Relaxed structures: Sr2Cu4SnGe3

One point defect at a time was put into Sr2Cu4SnGe3: Cu vacancy (site 2 of 3); Sr vacancy. The perfect cell has 30 atoms. Its lattice was held, and the atoms relaxed.

Sr2Cu4SnGe3 (P-4m2), relaxed in r2SCAN:
{"group": "P-4m2", "cell": {"a": 4.288, "c": 10.47}, "sites": [["Cu", "1a", 0, 0, 0], ["Cu", "1b", 0.5, 0.5, 0], ["Cu", "2g", 0, 0.5, 0.3564], ["Ge", "1d", 0, 0, 0.5], ["Ge", "2g", 0, 0.5, 0.1207], ["Sn", "1c", 0.5, 0.5, 0.5], ["Sr", "2g", 0, 0.5, 0.7638]]}

Sr2Cu4SnGe3 (P-4m2), relaxed in PBEsol:
{"group": "P-4m2", "cell": {"a": 4.243, "c": 10.433}, "sites": [["Cu", "1a", 0, 0, 0], ["Cu", "1b", 0.5, 0.5, 0], ["Cu", "2g", 0, 0.5, 0.3553], ["Ge", "1d", 0, 0, 0.5], ["Ge", "2g", 0, 0.5, 0.1214], ["Sn", "1c", 0.5, 0.5, 0.5], ["Sr", "2g", 0, 0.5, 0.7636]]}

Sr2Cu4SnGe3 (P-4m2), relaxed in r2SCAN+D3(BJ)-ATM:
{"group": "P-4m2", "cell": {"a": 4.265, "c": 10.425}, "sites": [["Cu", "1a", 0, 0, 0], ["Cu", "1b", 0.5, 0.5, 0], ["Cu", "2g", 0, 0.5, 0.3562], ["Ge", "1d", 0, 0, 0.5], ["Ge", "2g", 0, 0.5, 0.121], ["Sn", "1c", 0.5, 0.5, 0.5], ["Sr", "2g", 0, 0.5, 0.7636]]}

A neutral Cu vacancy (site 2 of 3) in Sr2Cu4SnGe3 (P-4m2), 30-atom cell, relaxed in r2SCAN:
{"group": "C222", "cell": {"a": 6.064, "b": 18.191, "c": 10.47}, "sites": [["Cu", "2a", 0, 0, 0], ["Cu", "4g", 0, 0.174, 0], ["Cu", "4g", 0, 0.3304, 0], ["Cu", "4k", 0.25, 0.25, 0.3618], ["Cu", "8l", 0.25, 0.4178, 0.6492], ["Ge", "2d", 0, 0, 0.5], ["Ge", "4h", 0, 0.3344, 0.5], ["Ge", "4k", 0.25, 0.25, 0.1277], ["Ge", "8l", 0.2411, 0.0874, 0.886], ["Sn", "2c", 0, 0.5, 0.5], ["Sn", "4h", 0, 0.1637, 0.5], ["Sr", "4k", 0.25, 0.25, 0.7585], ["Sr", "8l", 0.2445, 0.4182, 0.2288]]}

A neutral Cu vacancy (site 2 of 3) in Sr2Cu4SnGe3 (P-4m2), 30-atom cell, relaxed in PBEsol:
{"group": "C222", "cell": {"a": 6.0, "b": 18.0, "c": 10.433}, "sites": [["Cu", "2a", 0, 0, 0], ["Cu", "4g", 0, 0.1737, 0], ["Cu", "4g", 0, 0.3296, 0], ["Cu", "4k", 0.25, 0.25, 0.3609], ["Cu", "8l", 0.2491, 0.4177, 0.6506], ["Ge", "2d", 0, 0, 0.5], ["Ge", "4h", 0, 0.3344, 0.5], ["Ge", "4k", 0.25, 0.25, 0.1286], ["Ge", "8l", 0.2447, 0.0864, 0.8867], ["Sn", "2c", 0, 0.5, 0.5], ["Sn", "4h", 0, 0.1637, 0.5], ["Sr", "4k", 0.25, 0.25, 0.7588], ["Sr", "8l", 0.2463, 0.4179, 0.2296]]}

A neutral Cu vacancy (site 2 of 3) in Sr2Cu4SnGe3 (P-4m2), 30-atom cell, relaxed in r2SCAN+D3(BJ)-ATM:
{"group": "C222", "cell": {"a": 6.031, "b": 18.094, "c": 10.425}, "sites": [["Cu", "2a", 0, 0, 0], ["Cu", "4g", 0, 0.1738, 0], ["Cu", "4g", 0, 0.3303, 0], ["Cu", "4k", 0.25, 0.25, 0.3617], ["Cu", "8l", 0.2497, 0.4178, 0.6497], ["Ge", "2d", 0, 0, 0.5], ["Ge", "4h", 0, 0.3345, 0.5], ["Ge", "4k", 0.25, 0.25, 0.128], ["Ge", "8l", 0.2423, 0.0871, 0.8861], ["Sn", "2c", 0, 0.5, 0.5], ["Sn", "4h", 0, 0.1636, 0.5], ["Sr", "4k", 0.25, 0.25, 0.7584], ["Sr", "8l", 0.245, 0.4182, 0.229]]}

A neutral Sr vacancy in Sr2Cu4SnGe3 (P-4m2), 30-atom cell, relaxed in r2SCAN:
29
Lattice="4.2877 4.2877 0 -8.5754 4.2877 0 0 0 10.4705" pbc="T T T"
Cu 0.012 0.07 0.03
Cu 2.076 2.129 0.028
Cu -2.076 2.158 0.028
Cu -0.012 4.218 0.03
Cu -4.288 4.288 0.012
Cu -2.144 6.432 0.003
Ge 2.144 4.288 1.236
Ge -6.44 4.295 1.284
Ge -2.135 4.28 1.284
Sr -4.301 6.446 2.48
Sr 0.013 6.417 2.48
Cu -6.445 4.272 3.734
Cu -2.131 4.303 3.734
Cu 2.144 4.288 3.682
Sn -2.091 2.141 5.163
Sn 2.091 2.147 5.163
Ge 0.015 4.289 5.202
Ge 4.273 4.287 5.202
Ge -4.288 4.288 5.255
Sn -2.144 6.432 5.258
Cu -4.25 2.127 6.736
Cu 0 2.144 6.736
Cu -4.325 6.449 6.736
Sr -6.426 4.284 7.994
Sr -2.149 4.291 7.994
Sr 2.144 4.288 8
Ge 0 2.144 9.184
Ge -4.3 6.442 9.251
Ge 0.013 6.421 9.251

A neutral Sr vacancy in Sr2Cu4SnGe3 (P-4m2), 30-atom cell, relaxed in PBEsol:
29
Lattice="4.2427 4.2427 0 -8.4854 4.2427 0 0 0 10.4331" pbc="T T T"
Cu -0.003 0.051 0.022
Cu -2.071 2.12 0.021
Cu 2.071 2.122 0.021
Cu -4.243 4.243 0.012
Cu 0.003 4.191 0.022
Cu -2.121 6.364 0.004
Ge -2.101 4.225 1.282
Ge 2.121 4.243 1.264
Ge -6.384 4.261 1.282
Sr -4.252 6.374 2.471
Sr 0.009 6.354 2.471
Cu -6.373 4.224 3.708
Cu 2.121 4.243 3.676
Cu -2.112 4.262 3.708
Sn -2.075 2.124 5.151
Sn 2.075 2.119 5.151
Ge -4.243 4.243 5.234
Ge 0.014 4.247 5.183
Ge 4.229 4.238 5.183
Sn -2.121 6.364 5.242
Cu -4.209 2.108 6.725
Cu 0 2.121 6.723
Cu -4.277 6.377 6.725
Sr -6.361 4.24 7.967
Sr -2.124 4.246 7.967
Sr 2.121 4.243 7.963
Ge 0 2.121 9.149
Ge -4.254 6.372 9.201
Ge 0.011 6.356 9.201

A neutral Sr vacancy in Sr2Cu4SnGe3 (P-4m2), 30-atom cell, relaxed in r2SCAN+D3(BJ)-ATM:
29
Lattice="4.2648 4.2648 0 -8.5297 4.2648 0 0 0 10.4251" pbc="T T T"
Cu 0.01 0.07 0.03
Cu -2.065 2.144 0.028
Cu 2.065 2.121 0.028
Cu -0.01 4.195 0.03
Cu -4.265 4.265 0.012
Cu -2.132 6.397 0.003
Ge 2.132 4.265 1.239
Ge -6.408 4.275 1.283
Ge -2.121 4.255 1.283
Sr -4.278 6.411 2.471
Sr 0.013 6.384 2.471
Cu -6.411 4.249 3.714
Cu -2.118 4.281 3.714
Cu 2.132 4.265 3.664
Sn -2.08 2.13 5.14
Sn 2.08 2.135 5.14
Ge -4.265 4.265 5.233
Ge 0.016 4.266 5.178
Ge 4.249 4.264 5.178
Sn -2.132 6.397 5.237
Cu -4.227 2.117 6.711
Cu 0 2.132 6.709
Cu -4.302 6.413 6.711
Sr -6.392 4.261 7.958
Sr -2.137 4.269 7.958
Sr 2.132 4.265 7.962
Ge 0 2.132 9.138
Ge -4.279 6.408 9.206
Ge 0.014 6.386 9.206
